Magnetic moments of Mg2PrFeIn2 (P-62m)

The starting structure is that of Mg4LaCu (P-62m), with La replaced by Pr, Cu replaced by Fe, and the Mg on one of its sites replaced by In.

Method
VASP relaxed the atoms and the lattice in PBE, with PBE PAW potentials (Mg, Fe_pv, In_d, Pr_3), a 520 eV cutoff, Gaussian smearing of 0.1 eV and 3×3×6 k-points along the computed cell's own vectors. The spins are collinear and spin–orbit coupling is left out, so no moment has an orbital part. An atom's moment is the part within a sphere round it, so the atoms' moments needn't add up to the cell's. In a test, such moments on V to Ni lay typically 0.2 to 0.4 μB from measured ordered moments. In a test, a search of spin orders like the one below ended with antiparallel spins for three in four known antiferromagnets, and with parallel ones for seven in eight ferromagnets.

Computing times, on virtual CPUs of a shared server
Method | k-points | Work | Runs | Total CPU time
PBE (VASP) | 3×3×6 | 1 cell of 18 atoms, relaxed | 4 | 1.8 h
A total includes any relaxation, mostly from another method's geometry, and further runs for band edges, spin states, other properties or references, whose cells and meshes can differ.

The 4f electrons of Pr are frozen in the core, as in Pr³⁺, so no computed moment includes theirs. By Hund's rules the free ion has 3.2 μB, from spin and orbit together, and a crystal's field can lower that. The PBE formation energy is against the pure elements, each relaxed by the same method, and has no fitted corrections. In a test on known compounds, such values lay typically 0.05 eV per atom from measured enthalpies, and over 0.18 in one case of ten. It doesn't show whether the crystal is stable against other compounds.

Results
Net spin moment of the 18-atom cell, without the 4f electrons of Pr: PBE gives 6.19 μB
Formation energy: PBE gives −0.125 eV/atom
Volume: PBE gives 22.55 Å³ per atom

In PBE the state given has parallel spins, and no gap or one of under 0.1 eV. Its spins started with sizes of 3 μB on Fe. The crystal was first relaxed from a start with parallel spins, and one other pattern of signs was then tried at that geometry. The first state is the one given. The other had antiparallel spins that don't cancel, with a net moment of 1.37 μB for this cell, and lay 20 meV per atom of Fe above it. An order that wasn't tried may lie lower. The relaxation kept the symmetry of the atoms and their starting spins. Any distortions of under 0.02 Å were then averaged out.

Structure
The crystal is hexagonal (P-62m). Its 18-atom cell in fractional coordinates:
a, b, c = 10.313, 10.313, 4.406 Å; α, β, γ = 90°, 90°, 120°
Mg 0.837 0.837 0.5
Mg 0 0.163 0.5
Mg 0.163 0 0.5
Mg 0 0.7469 0
Mg 0.2531 0.2531 0
Mg 0.7469 0 0
Fe 0 0 0
Fe 0.6667 0.3333 0
Fe 0.3333 0.6667 0
In 0.5253 0.8127 0.5
In 0.2874 0.4747 0.5
In 0.4747 0.2874 0.5
In 0.7126 0.1873 0.5
In 0.1873 0.7126 0.5
In 0.8127 0.5253 0.5
Pr 0 0.4073 0
Pr 0.4073 0 0
Pr 0.5927 0.5927 0

Spin moments in μB, without the 4f electrons of Pr, in the same order of atoms:
PBE: −0.02 −0.02 −0.02 −0.01 −0.01 −0.01 1.93 2.47 2.47 −0.02 −0.02 −0.02 −0.02 −0.02 −0.02 −0.06 −0.06 −0.06